Crystal record: LaCu3P2 (P-3m1)

The starting structure is a calculated one from the Open Quantum Materials Database.

VASP relaxed the cell in r2SCAN, with PBE PAW potentials (P, Cu, La), a 500 eV cutoff, Gaussian smearing of 0.1 eV. That geometry also served for RPA@r2SCAN (VASP). A copy was also relaxed with PBEsol (VASP) and the machine-learned potential PET-OMat-S.

Computing times, on virtual CPUs of a shared Intel Xeon server
Method | k-points | One run
r2SCAN (VASP) | 11×11×6 | not given
r2SCAN (GPAW) | 11×11×6 | 2.8 min on 6 CPUs
PBEsol (VASP) | 11×11×6 | not given
LAK (VASP) | 11×11×6 | not given
OFR2 (VASP) | 11×11×6 | not given
HSE06 (VASP) | 10×10×6 | not given
RPA@r2SCAN (VASP) | n/a | not given
PET-OMat-S | n/a | under 1 s on 1 CPU
One run is the wall time to compute the 6-atom cell from scratch, at fixed geometry with those k-points, plus any analysis of its bands, orbitals and charges, which differs between methods. HSE06 (VASP) takes its exact exchange from every second k-point along each axis. The RPA's time for a cell covers about twenty starts of its program, on the primitive cell and several k-meshes, which count as one run.

A machine-learned potential finds that this structure, once disturbed, distorts and gains at least 6 meV per atom. The formation energy's elemental references include orthorhombic P. The RPA's numerical error is about 5 meV per atom in a crystal with a clear gap and 15 in one without, or at times three times that, so it doesn't resolve smaller differences. The density of states is a broadened average over interpolated bands, and can be 20% or more from the value at the Fermi level itself.

data_LaCu3P2
_symmetry_space_group_name_H-M 'P-3m1'
_symmetry_Int_Tables_number 164
_cell_length_a 4.03
_cell_length_b 4.03
_cell_length_c 6.834
_cell_angle_alpha 90
_cell_angle_beta 90
_cell_angle_gamma 120
loop_
_atom_site_label
_atom_site_fract_x
_atom_site_fract_y
_atom_site_fract_z
P1 0.6667 0.3333 0.2724
Cu1 0 0 0.5
Cu2 0.3333 0.6667 0.3531
La1 0 0 0

At 0 K, PET-OMat-S finds it unstable against strain.

Formation energy (eV/atom): r2SCAN gives −0.671, PBEsol gives −0.635, RPA@r2SCAN gives −0.644, PET-OMat-S gives −0.592
Volume per atom (Å³): r2SCAN gives 16.02, PBEsol gives 15.51, PET-OMat-S gives 16.07
Density of states at E_F (states/eV per atom): r2SCAN gives 0.07, PBEsol gives 0.11

It has no band gap in r2SCAN, and the states at the Fermi level are mainly Cu d and P p. It has none in HSE06 either.